Relaxed structures: V3Co2Ga2

In V3Co2Ga2, one V atom in 12 (next to 4 Co, 6 Ga and 4 V) was replaced by Mo or Ta. All runs used one cell of 28 atoms, in which the atoms and the lattice relaxed.

V3Co2Ga2 (R-3m), spin-polarized, relaxed in r2SCAN:
{"group": "R-3m", "cell": {"a": 4.133, "c": 17.785}, "sites": [["Co", "6c", 0, 0, 0.2847], ["Ga", "6c", 0, 0, 0.4232], ["V", "3a", 0, 0, 0], ["V", "6c", 0, 0, 0.1509]]}

V3Co2Ga2 (R-3m), spin-polarized, relaxed in PBEsol:
{"group": "R-3m", "cell": {"a": 4.104, "c": 17.614}, "sites": [["Co", "6c", 0, 0, 0.2841], ["Ga", "6c", 0, 0, 0.4228], ["V", "3a", 0, 0, 0], ["V", "6c", 0, 0, 0.1493]]}

V3Co2Ga2 (R-3m), spin-polarized, relaxed in HSE06:
{"group": "R-3m", "cell": {"a": 4.152, "c": 17.909}, "sites": [["Co", "6c", 0, 0, 0.2855], ["Ga", "6c", 0, 0, 0.424], ["V", "3a", 0, 0, 0], ["V", "6c", 0, 0, 0.1523]]}

Mo substituting for V (next to 4 Co, 6 Ga and 4 V) in V3Co2Ga2 (R-3m), 1 in 12, spin-polarized, relaxed in r2SCAN (doubtful):
{"group": "R3m", "cell": {"a": 8.298, "c": 17.901}, "sites": [["Co", "3a", 0, 0, 0.2886], ["Co", "3a", 0, 0, 0.7157], ["Co", "9b", 0.1668, 0.3336, 0.6183], ["Co", "9b", 0.1673, 0.3346, 0.0494], ["Ga", "3a", 0, 0, 0.4242], ["Ga", "3a", 0, 0, 0.5782], ["Ga", "9b", 0.0009, 0.5004, 0.5774], ["Ga", "9b", 0.0038, 0.5019, 0.4213], ["Mo", "3a", 0, 0, 0.1489], ["V", "3a", 0, 0, 0.8482], ["V", "3a", 0, 0, 0.9984], ["V", "9b", 0.0001, 0.5001, 0.9999], ["V", "9b", 0.167, 0.334, 0.4832], ["V", "9b", 0.1676, 0.3353, 0.1831]]}

Mo substituting for V (next to 4 Co, 6 Ga and 4 V) in V3Co2Ga2 (R-3m), 1 in 12, spin-polarized, relaxed in PBEsol:
{"group": "R3m", "cell": {"a": 8.221, "c": 17.703}, "sites": [["Co", "3a", 0, 0, 0.2889], ["Co", "3a", 0, 0, 0.7161], ["Co", "9b", 0.1672, 0.3343, 0.6166], ["Co", "9b", 0.1673, 0.3345, 0.0491], ["Ga", "3a", 0, 0, 0.4254], ["Ga", "3a", 0, 0, 0.5791], ["Ga", "9b", 0.004, 0.502, 0.421], ["Ga", "9b", 0.1672, 0.3345, 0.9104], ["Mo", "3a", 0, 0, 0.1457], ["V", "3a", 0, 0, 0.85], ["V", "3a", 0, 0, 0.9981], ["V", "9b", 0.0005, 0.5003, 0.0004], ["V", "9b", 0.1674, 0.3347, 0.4821], ["V", "9b", 0.1684, 0.3369, 0.1859]]}

Ta substituting for V (next to 4 Co, 6 Ga and 4 V) in V3Co2Ga2 (R-3m), 1 in 12, spin-polarized, relaxed in r2SCAN (doubtful):
{"group": "R3m", "cell": {"a": 8.325, "c": 17.917}, "sites": [["Co", "3a", 0, 0, 0.2867], ["Co", "3a", 0, 0, 0.7152], ["Co", "9b", 0.1667, 0.3334, 0.0483], ["Co", "9b", 0.1669, 0.3338, 0.6167], ["Ga", "3a", 0, 0, 0.424], ["Ga", "3a", 0, 0, 0.5803], ["Ga", "9b", 0.0055, 0.5028, 0.4208], ["Ga", "9b", 0.1669, 0.3337, 0.9109], ["Ta", "3a", 0, 0, 0.1494], ["V", "3a", 0, 0, 0.8497], ["V", "3a", 0, 0, 0.9967], ["V", "9b", 0.0006, 0.5003, 0.0007], ["V", "9b", 0.1674, 0.3347, 0.484], ["V", "9b", 0.1716, 0.3432, 0.1847]]}

Ta substituting for V (next to 4 Co, 6 Ga and 4 V) in V3Co2Ga2 (R-3m), 1 in 12, spin-polarized, relaxed in PBEsol:
{"group": "R3m", "cell": {"a": 8.254, "c": 17.714}, "sites": [["Co", "3a", 0, 0, 0.2872], ["Co", "3a", 0, 0, 0.7168], ["Co", "9b", 0.1668, 0.3337, 0.6163], ["Co", "9b", 0.1676, 0.3352, 0.0495], ["Ga", "3a", 0, 0, 0.4247], ["Ga", "3a", 0, 0, 0.5805], ["Ga", "9b", 0.0058, 0.5029, 0.4204], ["Ga", "9b", 0.1669, 0.3337, 0.9107], ["Ta", "3a", 0, 0, 0.1481], ["V", "3a", 0, 0, 0.8509], ["V", "3a", 0, 0, 0.996], ["V", "9b", 0.0004, 0.5002, 0.0004], ["V", "9b", 0.1675, 0.335, 0.4823], ["V", "9b", 0.1718, 0.3437, 0.1857]]}
